Relaxed structures: Tl2GeSe3

Biaxial strain was applied to Tl2GeSe3 in the (001) plane. Positive strain is tensile. The atoms and the rest of the lattice relaxed, so that the only stress is the imposed one.

Tl2GeSe3 (P-1), relaxed in r2SCAN (VASP):
{"group": "P-1", "cell": {"a": 6.999, "b": 7.07, "c": 8.818, "alpha": 90.27, "beta": 111.32, "gamma": 113.96}, "sites": [["Ge", "2i", 0.4303, 0.0487, 0.3141], ["Se", "2i", 0.2273, 0.9632, 0.4939], ["Se", "2i", 0.2373, 0.7845, 0.0834], ["Se", "2i", 0.486, 0.6103, 0.7357], ["Tl", "2i", 0.1211, 0.4477, 0.3301], ["Tl", "2i", 0.2615, 0.1783, 0.8942]]}

Tl2GeSe3 (P-1), -1.5% biaxial strain in the (001) plane, relaxed in r2SCAN (VASP):
{"group": "P-1", "cell": {"a": 6.889, "b": 6.962, "c": 8.914, "alpha": 90.63, "beta": 111.17, "gamma": 113.97}, "sites": [["Ge", "2i", 0.4322, 0.0475, 0.3151], ["Se", "2i", 0.2234, 0.9643, 0.4911], ["Se", "2i", 0.2348, 0.7789, 0.0858], ["Se", "2i", 0.4791, 0.6068, 0.7349], ["Tl", "2i", 0.1167, 0.4435, 0.3317], ["Tl", "2i", 0.2587, 0.177, 0.899]]}

Tl2GeSe3 (P-1), -1.5% biaxial strain in the (001) plane, relaxed in PBEsol (VASP):
{"group": "P-1", "cell": {"a": 6.705, "b": 6.74, "c": 8.85, "alpha": 90.91, "beta": 111.81, "gamma": 113.94}, "sites": [["Ge", "2i", 0.4369, 0.0469, 0.3138], ["Se", "2i", 0.2076, 0.9589, 0.4804], ["Se", "2i", 0.2335, 0.7635, 0.081], ["Se", "2i", 0.4748, 0.5946, 0.7363], ["Tl", "2i", 0.1091, 0.4374, 0.3338], ["Tl", "2i", 0.2497, 0.1719, 0.9015]]}

Tl2GeSe3 (P-1), -0.75% biaxial strain in the (001) plane, relaxed in r2SCAN (VASP):
{"group": "P-1", "cell": {"a": 6.948, "b": 7.015, "c": 8.859, "alpha": 90.48, "beta": 111.21, "gamma": 113.95}, "sites": [["Ge", "2i", 0.4312, 0.0482, 0.3145], ["Se", "2i", 0.2256, 0.9638, 0.4928], ["Se", "2i", 0.2361, 0.7817, 0.0844], ["Se", "2i", 0.483, 0.6085, 0.7353], ["Tl", "2i", 0.1187, 0.4458, 0.3308], ["Tl", "2i", 0.2598, 0.1778, 0.8964]]}

Tl2GeSe3 (P-1), -0.75% biaxial strain in the (001) plane, relaxed in PBEsol (VASP):
{"group": "P-1", "cell": {"a": 6.762, "b": 6.791, "c": 8.743, "alpha": 90.98, "beta": 111.34, "gamma": 113.93}, "sites": [["Ge", "2i", 0.4337, 0.048, 0.3128], ["Se", "2i", 0.2125, 0.96, 0.4868], ["Se", "2i", 0.2318, 0.7665, 0.0786], ["Se", "2i", 0.4808, 0.5961, 0.7372], ["Tl", "2i", 0.1104, 0.4405, 0.3338], ["Tl", "2i", 0.2499, 0.1728, 0.8973]]}

Tl2GeSe3 (P-1), +0.75% biaxial strain in the (001) plane, relaxed in r2SCAN (VASP):
{"group": "P-1", "cell": {"a": 7.053, "b": 7.122, "c": 8.777, "alpha": 90.05, "beta": 111.49, "gamma": 113.95}, "sites": [["Ge", "2i", 0.4292, 0.049, 0.3133], ["Se", "2i", 0.2286, 0.9618, 0.4945], ["Se", "2i", 0.2394, 0.7869, 0.0821], ["Se", "2i", 0.4896, 0.6124, 0.7365], ["Tl", "2i", 0.1233, 0.4499, 0.3291], ["Tl", "2i", 0.2634, 0.1788, 0.8914]]}

Tl2GeSe3 (P-1), +0.75% biaxial strain in the (001) plane, relaxed in PBEsol (VASP):
{"group": "P-1", "cell": {"a": 6.864, "b": 6.894, "c": 8.629, "alpha": 90.58, "beta": 111.38, "gamma": 113.93}, "sites": [["Ge", "2i", 0.4306, 0.049, 0.3113], ["Se", "2i", 0.2171, 0.9596, 0.4912], ["Se", "2i", 0.234, 0.7723, 0.076], ["Se", "2i", 0.4885, 0.6, 0.7386], ["Tl", "2i", 0.1148, 0.4453, 0.3331], ["Tl", "2i", 0.2525, 0.1742, 0.8916]]}

Tl2GeSe3 (P-1), +1.5% biaxial strain in the (001) plane, relaxed in r2SCAN (VASP):
{"group": "P-1", "cell": {"a": 7.106, "b": 7.175, "c": 8.741, "alpha": 89.83, "beta": 68.33, "gamma": 66.05}, "sites": [["Ge", "2i", 0.4284, 0.951, 0.6874], ["Se", "2i", 0.2299, 0.0393, 0.5053], ["Se", "2i", 0.2416, 0.2109, 0.9191], ["Se", "2i", 0.4926, 0.3853, 0.2627], ["Tl", "2i", 0.1262, 0.548, 0.6717], ["Tl", "2i", 0.2659, 0.8209, 0.1111]]}

Tl2GeSe3 (P-1), +1.5% biaxial strain in the (001) plane, relaxed in PBEsol (VASP):
{"group": "P-1", "cell": {"a": 6.915, "b": 6.946, "c": 8.585, "alpha": 90.36, "beta": 111.48, "gamma": 113.93}, "sites": [["Ge", "2i", 0.4297, 0.0494, 0.3107], ["Se", "2i", 0.2187, 0.9586, 0.4923], ["Se", "2i", 0.2363, 0.7751, 0.0749], ["Se", "2i", 0.4919, 0.602, 0.7392], ["Tl", "2i", 0.117, 0.4476, 0.3324], ["Tl", "2i", 0.255, 0.1748, 0.8889]]}

Tl2GeSe3 (P-1), +1.5% biaxial strain in the (001) plane, other dimensions held, relaxed in r2SCAN (VASP):
{"group": "P-1", "cell": {"a": 7.106, "b": 7.175, "c": 8.842, "alpha": 90.28, "beta": 111.63, "gamma": 113.95}, "sites": [["Ge", "2i", 0.4302, 0.0489, 0.3146], ["Se", "2i", 0.2293, 0.9606, 0.4927], ["Se", "2i", 0.2432, 0.7883, 0.0834], ["Se", "2i", 0.4886, 0.6151, 0.7351], ["Tl", "2i", 0.1269, 0.4516, 0.3271], ["Tl", "2i", 0.2695, 0.177, 0.8933]]}

Tl2GeSe3 (P-1), +1.5% biaxial strain in the (001) plane, other dimensions held, relaxed in PBEsol (VASP):
{"group": "P-1", "cell": {"a": 6.915, "b": 6.945, "c": 8.703, "alpha": 90.79, "beta": 111.62, "gamma": 113.93}, "sites": [["Ge", "2i", 0.431, 0.0491, 0.3127], ["Se", "2i", 0.2174, 0.9574, 0.4894], ["Se", "2i", 0.237, 0.7743, 0.0774], ["Se", "2i", 0.4879, 0.6025, 0.7369], ["Tl", "2i", 0.1172, 0.4467, 0.3308], ["Tl", "2i", 0.2594, 0.173, 0.8934]]}
